Relaxed structures: NaLiSc2S4

Biaxial strain was applied to NaLiSc2S4 in the (0001) plane. Positive strain is tensile. Indices refer to the conventional cell of the ordered crystal (P3m1). The atoms and the rest of the lattice relaxed, so that the only stress is the imposed one.

NaLiSc2S4 (P3m1), unstable to distortion according to a learned potential, relaxed in HSE06 (VASP):
{"group": "P3m1", "cell": {"a": 3.709, "c": 25.84}, "sites": [["Li", "1a", 0, 0, 0.5068], ["Li", "1b", "1/3", "2/3", 0.7441], ["Na", "1a", 0, 0, 0.994], ["Na", "1b", "1/3", "2/3", 0.2528], ["S", "1a", 0, 0, 0.1793], ["S", "1a", 0, 0, 0.6825], ["S", "1b", "1/3", "2/3", 0.0677], ["S", "1b", "1/3", "2/3", 0.4373], ["S", "1b", "1/3", "2/3", 0.5705], ["S", "1b", "1/3", "2/3", 0.9166], ["S", "1c", "2/3", "1/3", 0.325], ["S", "1c", "2/3", "1/3", 0.8042], ["Sc", "1a", 0, 0, 0.3809], ["Sc", "1a", 0, 0, 0.8603], ["Sc", "1c", "2/3", "1/3", 0.1237], ["Sc", "1c", "2/3", "1/3", 0.6268]]}

NaLiSc2S4 (P3m1), unstable to distortion according to a learned potential, relaxed in PBEsol (Quantum ESPRESSO):
{"group": "P3m1", "cell": {"a": 3.672, "c": 25.604}, "sites": [["Li", "1a", 0, 0, 0.5071], ["Li", "1b", "1/3", "2/3", 0.7437], ["Na", "1a", 0, 0, 0.9936], ["Na", "1b", "1/3", "2/3", 0.2531], ["S", "1a", 0, 0, 0.1795], ["S", "1a", 0, 0, 0.6829], ["S", "1b", "1/3", "2/3", 0.0674], ["S", "1b", "1/3", "2/3", 0.4385], ["S", "1b", "1/3", "2/3", 0.5703], ["S", "1b", "1/3", "2/3", 0.9161], ["S", "1c", "2/3", "1/3", 0.3256], ["S", "1c", "2/3", "1/3", 0.8032], ["Sc", "1a", 0, 0, 0.3817], ["Sc", "1a", 0, 0, 0.8596], ["Sc", "1c", "2/3", "1/3", 0.1236], ["Sc", "1c", "2/3", "1/3", 0.6267]]}

NaLiSc2S4 (P3m1), unstable to distortion according to a learned potential, relaxed in r2SCAN (VASP):
{"group": "P3m1", "cell": {"a": 3.715, "c": 25.774}, "sites": [["Li", "1a", 0, 0, 0.5068], ["Li", "1b", "1/3", "2/3", 0.7441], ["Na", "1a", 0, 0, 0.9947], ["Na", "1b", "1/3", "2/3", 0.2525], ["S", "1a", 0, 0, 0.1799], ["S", "1a", 0, 0, 0.6827], ["S", "1b", "1/3", "2/3", 0.0676], ["S", "1b", "1/3", "2/3", 0.4369], ["S", "1b", "1/3", "2/3", 0.5702], ["S", "1b", "1/3", "2/3", 0.9175], ["S", "1c", "2/3", "1/3", 0.3239], ["S", "1c", "2/3", "1/3", 0.8044], ["Sc", "1a", 0, 0, 0.3801], ["Sc", "1a", 0, 0, 0.8609], ["Sc", "1c", "2/3", "1/3", 0.1239], ["Sc", "1c", "2/3", "1/3", 0.6266]]}

NaLiSc2S4 (P3m1), -1.5% biaxial strain in the (0001) plane, relaxed in HSE06 (VASP):
{"group": "P3m1", "cell": {"a": 3.653, "c": 26.017}, "sites": [["Li", "1a", 0, 0, 0.506], ["Li", "1b", "1/3", "2/3", 0.744], ["Na", "1a", 0, 0, 0.994], ["Na", "1b", "1/3", "2/3", 0.2528], ["S", "1a", 0, 0, 0.1797], ["S", "1a", 0, 0, 0.6827], ["S", "1b", "1/3", "2/3", 0.0674], ["S", "1b", "1/3", "2/3", 0.4379], ["S", "1b", "1/3", "2/3", 0.5698], ["S", "1b", "1/3", "2/3", 0.9172], ["S", "1c", "2/3", "1/3", 0.3249], ["S", "1c", "2/3", "1/3", 0.8041], ["Sc", "1a", 0, 0, 0.3811], ["Sc", "1a", 0, 0, 0.8606], ["Sc", "1c", "2/3", "1/3", 0.1238], ["Sc", "1c", "2/3", "1/3", 0.6264]]}

NaLiSc2S4 (P3m1), -1.5% biaxial strain in the (0001) plane, relaxed in PBEsol (Quantum ESPRESSO):
{"group": "P3m1", "cell": {"a": 3.617, "c": 25.807}, "sites": [["Li", "1a", 0, 0, 0.5068], ["Li", "1b", "1/3", "2/3", 0.7435], ["Na", "1a", 0, 0, 0.9933], ["Na", "1b", "1/3", "2/3", 0.2532], ["S", "1a", 0, 0, 0.1798], ["S", "1a", 0, 0, 0.683], ["S", "1b", "1/3", "2/3", 0.067], ["S", "1b", "1/3", "2/3", 0.4393], ["S", "1b", "1/3", "2/3", 0.5697], ["S", "1b", "1/3", "2/3", 0.9165], ["S", "1c", "2/3", "1/3", 0.3257], ["S", "1c", "2/3", "1/3", 0.8029], ["Sc", "1a", 0, 0, 0.3822], ["Sc", "1a", 0, 0, 0.8596], ["Sc", "1c", "2/3", "1/3", 0.1235], ["Sc", "1c", "2/3", "1/3", 0.6265]]}

NaLiSc2S4 (P3m1), -1.5% biaxial strain in the (0001) plane, relaxed in r2SCAN (VASP):
{"group": "P3m1", "cell": {"a": 3.659, "c": 25.956}, "sites": [["Li", "1a", 0, 0, 0.5058], ["Li", "1b", "1/3", "2/3", 0.7441], ["Na", "1a", 0, 0, 0.9945], ["Na", "1b", "1/3", "2/3", 0.2526], ["S", "1a", 0, 0, 0.1803], ["S", "1a", 0, 0, 0.6829], ["S", "1b", "1/3", "2/3", 0.0673], ["S", "1b", "1/3", "2/3", 0.4376], ["S", "1b", "1/3", "2/3", 0.5695], ["S", "1b", "1/3", "2/3", 0.918], ["S", "1c", "2/3", "1/3", 0.3239], ["S", "1c", "2/3", "1/3", 0.8043], ["Sc", "1a", 0, 0, 0.3804], ["Sc", "1a", 0, 0, 0.8611], ["Sc", "1c", "2/3", "1/3", 0.1239], ["Sc", "1c", "2/3", "1/3", 0.6263]]}

NaLiSc2S4 (P3m1), -3% biaxial strain in the (0001) plane, relaxed in HSE06 (VASP):
{"group": "P3m1", "cell": {"a": 3.598, "c": 26.2}, "sites": [["Li", "1a", 0, 0, 0.506], ["Li", "1b", "1/3", "2/3", 0.7439], ["Na", "1a", 0, 0, 0.9938], ["Na", "1b", "1/3", "2/3", 0.2528], ["S", "1a", 0, 0, 0.1799], ["S", "1a", 0, 0, 0.6829], ["S", "1b", "1/3", "2/3", 0.067], ["S", "1b", "1/3", "2/3", 0.4386], ["S", "1b", "1/3", "2/3", 0.5693], ["S", "1b", "1/3", "2/3", 0.9175], ["S", "1c", "2/3", "1/3", 0.325], ["S", "1c", "2/3", "1/3", 0.8038], ["Sc", "1a", 0, 0, 0.3815], ["Sc", "1a", 0, 0, 0.8606], ["Sc", "1c", "2/3", "1/3", 0.1236], ["Sc", "1c", "2/3", "1/3", 0.6262]]}

NaLiSc2S4 (P3m1), -3% biaxial strain in the (0001) plane, relaxed in PBEsol (Quantum ESPRESSO):
{"group": "P3m1", "cell": {"a": 3.562, "c": 26.017}, "sites": [["Li", "1a", 0, 0, 0.5066], ["Li", "1b", "1/3", "2/3", 0.7434], ["Na", "1a", 0, 0, 0.993], ["Na", "1b", "1/3", "2/3", 0.2534], ["S", "1a", 0, 0, 0.1801], ["S", "1a", 0, 0, 0.6832], ["S", "1b", "1/3", "2/3", 0.0666], ["S", "1b", "1/3", "2/3", 0.44], ["S", "1b", "1/3", "2/3", 0.5692], ["S", "1b", "1/3", "2/3", 0.9167], ["S", "1c", "2/3", "1/3", 0.3259], ["S", "1c", "2/3", "1/3", 0.8026], ["Sc", "1a", 0, 0, 0.3826], ["Sc", "1a", 0, 0, 0.8596], ["Sc", "1c", "2/3", "1/3", 0.1235], ["Sc", "1c", "2/3", "1/3", 0.6263]]}

NaLiSc2S4 (P3m1), -3% biaxial strain in the (0001) plane, relaxed in r2SCAN (VASP):
{"group": "P3m1", "cell": {"a": 3.603, "c": 26.135}, "sites": [["Li", "1a", 0, 0, 0.506], ["Li", "1b", "1/3", "2/3", 0.7442], ["Na", "1a", 0, 0, 0.994], ["Na", "1b", "1/3", "2/3", 0.2528], ["S", "1a", 0, 0, 0.1804], ["S", "1a", 0, 0, 0.6832], ["S", "1b", "1/3", "2/3", 0.0667], ["S", "1b", "1/3", "2/3", 0.4383], ["S", "1b", "1/3", "2/3", 0.569], ["S", "1b", "1/3", "2/3", 0.9182], ["S", "1c", "2/3", "1/3", 0.324], ["S", "1c", "2/3", "1/3", 0.8039], ["Sc", "1a", 0, 0, 0.3809], ["Sc", "1a", 0, 0, 0.861], ["Sc", "1c", "2/3", "1/3", 0.1237], ["Sc", "1c", "2/3", "1/3", 0.6262]]}

NaLiSc2S4 (P3m1), -4.5% biaxial strain in the (0001) plane, relaxed in HSE06 (VASP):
{"group": "P3m1", "cell": {"a": 3.542, "c": 26.383}, "sites": [["Li", "1a", 0, 0, 0.506], ["Li", "1b", "1/3", "2/3", 0.7439], ["Na", "1a", 0, 0, 0.9932], ["Na", "1b", "1/3", "2/3", 0.253], ["S", "1a", 0, 0, 0.1801], ["S", "1a", 0, 0, 0.6832], ["S", "1b", "1/3", "2/3", 0.0664], ["S", "1b", "1/3", "2/3", 0.4395], ["S", "1b", "1/3", "2/3", 0.569], ["S", "1b", "1/3", "2/3", 0.9177], ["S", "1c", "2/3", "1/3", 0.3252], ["S", "1c", "2/3", "1/3", 0.8034], ["Sc", "1a", 0, 0, 0.3821], ["Sc", "1a", 0, 0, 0.8605], ["Sc", "1c", "2/3", "1/3", 0.1234], ["Sc", "1c", "2/3", "1/3", 0.6262]]}

NaLiSc2S4 (P3m1), -4.5% biaxial strain in the (0001) plane, relaxed in PBEsol (Quantum ESPRESSO):
{"group": "P3m1", "cell": {"a": 3.506, "c": 26.228}, "sites": [["Li", "1a", 0, 0, 0.5063], ["Li", "1b", "1/3", "2/3", 0.7433], ["Na", "1a", 0, 0, 0.9928], ["Na", "1b", "1/3", "2/3", 0.2535], ["S", "1a", 0, 0, 0.1804], ["S", "1a", 0, 0, 0.6833], ["S", "1b", "1/3", "2/3", 0.0662], ["S", "1b", "1/3", "2/3", 0.4407], ["S", "1b", "1/3", "2/3", 0.5687], ["S", "1b", "1/3", "2/3", 0.9171], ["S", "1c", "2/3", "1/3", 0.3259], ["S", "1c", "2/3", "1/3", 0.8023], ["Sc", "1a", 0, 0, 0.383], ["Sc", "1a", 0, 0, 0.8596], ["Sc", "1c", "2/3", "1/3", 0.1234], ["Sc", "1c", "2/3", "1/3", 0.6261]]}

NaLiSc2S4 (P3m1), -4.5% biaxial strain in the (0001) plane, relaxed in r2SCAN (VASP):
{"group": "P3m1", "cell": {"a": 3.548, "c": 26.331}, "sites": [["Li", "1a", 0, 0, 0.5059], ["Li", "1b", "1/3", "2/3", 0.7443], ["Na", "1a", 0, 0, 0.9938], ["Na", "1b", "1/3", "2/3", 0.2528], ["S", "1a", 0, 0, 0.1805], ["S", "1a", 0, 0, 0.6834], ["S", "1b", "1/3", "2/3", 0.0662], ["S", "1b", "1/3", "2/3", 0.439], ["S", "1b", "1/3", "2/3", 0.5686], ["S", "1b", "1/3", "2/3", 0.9185], ["S", "1c", "2/3", "1/3", 0.324], ["S", "1c", "2/3", "1/3", 0.8036], ["Sc", "1a", 0, 0, 0.3813], ["Sc", "1a", 0, 0, 0.861], ["Sc", "1c", "2/3", "1/3", 0.1235], ["Sc", "1c", "2/3", "1/3", 0.6261]]}

NaLiSc2S4 (P3m1), -4.5% biaxial strain in the (0001) plane, other dimensions held, relaxed in HSE06 (VASP):
{"group": "P3m1", "cell": {"a": 3.542, "c": 25.839}, "sites": [["Li", "1a", 0, 0, 0.5062], ["Li", "1b", "1/3", "2/3", 0.7437], ["Na", "1a", 0, 0, 0.9934], ["Na", "1b", "1/3", "2/3", 0.253], ["S", "1a", 0, 0, 0.1809], ["S", "1a", 0, 0, 0.684], ["S", "1b", "1/3", "2/3", 0.0659], ["S", "1b", "1/3", "2/3", 0.44], ["S", "1b", "1/3", "2/3", 0.5685], ["S", "1b", "1/3", "2/3", 0.9182], ["S", "1c", "2/3", "1/3", 0.3243], ["S", "1c", "2/3", "1/3", 0.8024], ["Sc", "1a", 0, 0, 0.3818], ["Sc", "1a", 0, 0, 0.8602], ["Sc", "1c", "2/3", "1/3", 0.1235], ["Sc", "1c", "2/3", "1/3", 0.6264]]}

NaLiSc2S4 (P3m1), -4.5% biaxial strain in the (0001) plane, other dimensions held, relaxed in PBEsol (Quantum ESPRESSO):
{"group": "P3m1", "cell": {"a": 3.506, "c": 25.604}, "sites": [["Li", "1a", 0, 0, 0.5067], ["Li", "1b", "1/3", "2/3", 0.7433], ["Na", "1a", 0, 0, 0.9928], ["Na", "1b", "1/3", "2/3", 0.2533], ["S", "1a", 0, 0, 0.1811], ["S", "1a", 0, 0, 0.6844], ["S", "1b", "1/3", "2/3", 0.0655], ["S", "1b", "1/3", "2/3", 0.4413], ["S", "1b", "1/3", "2/3", 0.5683], ["S", "1b", "1/3", "2/3", 0.9177], ["S", "1c", "2/3", "1/3", 0.325], ["S", "1c", "2/3", "1/3", 0.8013], ["Sc", "1a", 0, 0, 0.3828], ["Sc", "1a", 0, 0, 0.8594], ["Sc", "1c", "2/3", "1/3", 0.1234], ["Sc", "1c", "2/3", "1/3", 0.6264]]}
